Relaxed structures: SnSi7C8

The amount of In in SnSi7C8 was varied, by putting it in place of one Si atom (site 5 of 7) in cells of 64 and 16 atoms. In each cell the atoms and the lattice relaxed.

SnSi7C8 (P3m1), relaxed in rSCAN (VASP):
{"group": "P3m1", "cell": {"a": 3.133, "c": 20.616}, "sites": [["C", "1a", 0, 0, 0.0021], ["C", "1a", 0, 0, 0.2453], ["C", "1a", 0, 0, 0.4874], ["C", "1a", 0, 0, 0.7589], ["C", "1b", "1/3", "2/3", 0.1234], ["C", "1b", "1/3", "2/3", 0.6395], ["C", "1c", "2/3", "1/3", 0.3666], ["C", "1c", "2/3", "1/3", 0.8802], ["Si", "1a", 0, 0, 0.0935], ["Si", "1a", 0, 0, 0.3367], ["Si", "1a", 0, 0, 0.8503], ["Si", "1b", "1/3", "2/3", 0.2151], ["Si", "1b", "1/3", "2/3", 0.7289], ["Si", "1c", "2/3", "1/3", 0.4584], ["Si", "1c", "2/3", "1/3", 0.9719], ["Sn", "1a", 0, 0, 0.5939]]}

In substituting for Si (site 5 of 7) in SnSi7C8 (P3m1), 14.3% In, spin-polarized, relaxed in r2SCAN (our DFT code):
16
Lattice="0 2.7484 1.5868 0 -2.7484 1.5868 21.405 0 0" pbc="T T T"
C 0.441 0 0
Si 2.28 0 0
C 5.423 0 0
Si 7.307 0 0
C 10.413 0 0
Sn 12.61 0 0
C 16.003 0 0
Si 17.911 0 0
C 2.906 -0.916 1.587
Si 4.799 -0.916 1.587
C 13.54 -0.916 1.587
Si 15.403 -0.916 1.587
C 7.921 0.916 1.587
Si 9.816 0.916 1.587
C 18.476 0.916 1.587
In 20.682 0.916 1.587

In substituting for Si (site 5 of 7) in SnSi7C8 (P3m1), 14.3% In, spin-polarized, relaxed in PBEsol (VASP):
16
Lattice="0 2.7457 1.5853 0 -2.7457 1.5853 21.3855 0 0" pbc="T T T"
C 0.431 0 0
Si 2.272 0 0
C 5.414 0 0
Si 7.3 0 0
C 10.406 0 0
Sn 12.594 0 0
C 15.993 0 0
Si 17.904 0 0
C 2.897 -0.915 1.585
Si 4.792 -0.915 1.585
C 13.529 -0.915 1.585
Si 15.397 -0.915 1.585
C 7.914 0.915 1.585
Si 9.808 0.915 1.585
C 18.467 0.915 1.585
In 20.663 0.915 1.585

In substituting for Si (site 5 of 7) in SnSi7C8 (P3m1), 14.3% In, spin-polarized, relaxed in PBE (our DFT code):
16
Lattice="0 2.7632 1.5954 0 -2.7632 1.5954 21.527 0 0" pbc="T T T"
C 0.447 0 0
Si 2.294 0 0
C 5.452 0 0
Si 7.346 0 0
C 10.466 0 0
Sn 12.677 0 0
C 16.097 0 0
Si 18.017 0 0
C 2.923 -0.921 1.595
Si 4.826 -0.921 1.595
C 13.622 -0.921 1.595
Si 15.497 -0.921 1.595
C 7.963 0.921 1.595
Si 9.866 0.921 1.595
C 18.582 0.921 1.595
In 20.804 0.921 1.595

In substituting for Si (site 5 of 7) in SnSi7C8 (P3m1), 14.3% In, spin-polarized, relaxed in rSCAN (VASP):
16
Lattice="0 2.7449 1.5848 0 -2.7449 1.5848 21.3795 0 0" pbc="T T T"
C 0.444 0 0
Si 2.279 0 0
C 5.418 0 0
Si 7.299 0 0
C 10.399 0 0
Sn 12.594 0 0
C 15.983 0 0
Si 17.887 0 0
C 2.905 -0.915 1.585
Si 4.795 -0.915 1.585
C 13.523 -0.915 1.585
Si 15.383 -0.915 1.585
C 7.912 0.915 1.585
Si 9.803 0.915 1.585
C 18.452 0.915 1.585
In 20.658 0.915 1.585
